Relaxed structures: NdY3S6

Films of NdY3S6 with (010) faces were cut to different thicknesses. Each has the bulk's composition, and bare surfaces. The in-plane lattice was held at the bulk's, and all atoms relaxed.

NdY3S6 (P21/m), spin-polarized, relaxed in PBEsol:
{"group": "P2_1/m", "cell": {"a": 10.92, "b": 3.934, "c": 11.195, "beta": 108.71}, "sites": [["Nd", "2e", 0.0499, 0.75, 0.1923], ["S", "2e", 0.0837, 0.25, 0.4035], ["S", "2e", 0.116, 0.75, 0.9622], ["S", "2e", 0.1929, 0.25, 0.7496], ["S", "2e", 0.2609, 0.25, 0.2265], ["S", "2e", 0.3952, 0.75, 0.5595], ["S", "2e", 0.48, 0.75, 0.1126], ["Y", "2e", 0.1594, 0.75, 0.5851], ["Y", "2e", 0.319, 0.25, 0.9978], ["Y", "2e", 0.4391, 0.75, 0.3326]]}

The (010) surface of NdY3S6 (P21/m), 3.9 Å film, spin-polarized, relaxed in PBEsol:
20
Lattice="11.1955 0.0007 0 -3.5042 10.3424 0 0 0 14.967" pbc="T T F"
S 1.054 2.782 5.59
S 8.408 1.332 5.985
S 4.463 0.149 6.121
S 8.056 8.945 6.345
Y 2.214 4.742 6.744
S 3.678 6.971 6.873
Y 10.01 3.164 6.951
Nd 1.933 0.652 7.247
Y 6.177 1.791 7.238
S 7.664 4.531 7.439
S 0.027 5.812 7.528
Y 1.514 8.552 7.729
Nd 5.758 9.691 7.72
Y -2.318 7.179 8.016
S 4.013 3.372 8.094
Y 5.477 5.601 8.223
S -0.365 1.398 8.622
S 3.228 10.195 8.846
S -0.717 9.011 8.982
S 6.637 7.561 9.377

The (010) surface of NdY3S6 (P21/m), 5.9 Å film, spin-polarized, relaxed in PBEsol:
30
Lattice="11.1955 0.0007 0 -3.5042 10.3424 0 0 0 16.9339" pbc="T T F"
S 4.198 7.753 5.319
S 7.749 1.47 6.061
S 7.768 5.206 6.311
S 1.092 2.91 6.486
Y 9.645 3.211 6.614
Y 5.344 5.76 6.572
Y 2.137 8.845 6.598
Nd 5.864 9.674 6.579
S -2.693 9.033 6.713
S 4.205 0.614 6.759
Nd 1.776 0.645 8.467
S 10.129 1.24 8.467
Y 5.917 1.692 8.467
S 4.39 4.132 8.467
Y 1.594 4.454 8.467
S -0.978 4.966 8.467
Y 8.466 6.996 8.467
S 1.418 7.175 8.467
S 5.855 7.455 8.467
S 3.708 9.686 8.467
S 4.205 0.614 10.175
S -2.693 9.033 10.221
Y 9.645 3.211 10.32
Y 2.137 8.845 10.336
S 1.092 2.91 10.448
Y 5.344 5.76 10.362
Nd 5.864 9.674 10.355
S 7.768 5.206 10.623
S 7.749 1.47 10.873
S 4.198 7.753 11.615
